Crystal record: Ag3CuNi2Sn2 (P-4m2)

The starting structure is that of Ag3Sn (Pmmn), with 1/6 of the Ag replaced by Cu and 1/3 of the Ag replaced by Ni in one ordered arrangement.

VASP relaxed the cell in PBEsol, with PBE PAW potentials (Ni, Cu, Ag, Sn_d), a 500 eV cutoff, Gaussian smearing of 0.1 eV. A copy was also relaxed with the machine-learned potential SevenNet-0.

Computing times, on virtual CPUs of a shared server
Method | k-points | One run
PBEsol (VASP) | 8×8×5 | 2.9 min on 1 CPU
r2SCAN (VASP) | 8×8×5 | 5.1 min on 6 CPUs
SevenNet-0 | n/a | under 1 s on 1 CPU
One run is the wall time to compute the 8-atom cell from scratch, at fixed geometry with those k-points, plus any analysis of its bands, orbitals and charges, which differs between methods.

The density of states is a broadened average over interpolated bands, and can be 20% or more from the value at the Fermi level itself. The properties listed below are for a state with no moment on Ni. The k-mesh alone can make changes of about 3% in the density of states, so its trend here is hardly resolved.

The crystal is tetragonal (P-4m2). Its primitive cell in extended XYZ format, in Å:
8
Lattice="-4.1759 0 0 0 -4.1759 0 0 0 7.0592" pbc="T T T"
Ni -1.044 0 5.294
Ni -1.044 0 1.765
Cu -3.132 -2.088 5.294
Ag -1.044 -2.088 6.981
Ag -3.132 0 3.608
Ag -3.132 -2.088 1.765
Sn -3.132 0 6.971
Sn -1.044 -2.088 3.618

Method | Formation energy (eV/atom) | Volume per atom (Å³) | Bulk modulus (GPa) | Density of states at E_F (states/eV per atom)
PBEsol | −0.004 | 15.39 | n/a | 0.44
SevenNet-0 | 0.013 | 16.19 | 103 | n/a

It has no band gap in PBEsol. Local-orbital BLYP in the program SIESTA disagrees on the formation energy, giving 0.192 eV/atom.

At 0 K, SevenNet-0 finds it unstable, with imaginary vibration in a supercell of 32 atoms (down to 36i cm⁻¹).